Computed properties of V8Ga4BC3 (R3m)

V8Ga4BC3 was modelled from V2GaC (R3m) by replacing 25% of the C by B in an ordered pattern.

The geometry is from r2SCAN (VASP, 520 eV cutoff) under symmetry constraints. Values from the machine-learned potential SevenNet-l3i5 follow a separate relaxation.

Computing times, on virtual CPUs of a shared Intel Xeon server
Method | k-points | One run
r2SCAN (VASP) | 6×6×6 | 4.9 min on 8 CPUs
MS-B86bl (VASP) | 6×6×6 | 4.9 min on 6 CPUs
SevenNet-l3i5 | n/a | 1.6 s on 1 CPU
One run is the wall time to compute the 16-atom cell from scratch, at fixed geometry with those k-points, plus any analysis of its bands, orbitals and charges, which differs between methods.

The formation energy's elemental references include diamond-cubic C. The density of states is a broadened average over interpolated bands, and can be 20% or more from the value at the Fermi level itself.

The crystal is trigonal (R3m). Its primitive cell in POSCAR format:
V8Ga4BC3
1.0
-2.9111 5.0421 0
-2.9111 -5.0421 0
0 3.3614 6.4873
B C V Ga
1 3 8 4
Direct
0.1096 0.3904 0.1711
0.1096 0.8898 0.1699
0.6102 0.3904 0.1699
0.6102 0.8898 0.1699
0.9991 0.9936 0.9955
0.9991 0.5009 0.9955
0.5003 0.9997 0.9991
0.5064 0.5009 0.9955
0.7108 0.2787 0.3467
0.719 0.781 0.343
0.2213 0.2787 0.3467
0.2213 0.7892 0.3467
0.4429 0.0571 0.6746
0.4429 0.5605 0.6746
0.9395 0.0571 0.6746
0.9437 0.5563 0.6689

At 0 K, SevenNet-l3i5 finds no imaginary vibration in a supercell of 64 atoms. Its r2SCAN energy of mixing from V2GaC and V2GaB in the R3m structure is −6 meV/atom.

Method | Formation energy (eV/atom) | Volume per atom (Å³) | Bulk modulus (GPa) | Density of states within 0.4 eV of E_F (states/eV per atom)
r2SCAN | −0.551 | 11.90 | n/a | 0.51
SevenNet-l3i5 | −0.474 | 12.17 | 156 | n/a

It has no band gap in r2SCAN, and the states at the Fermi level are mainly V d.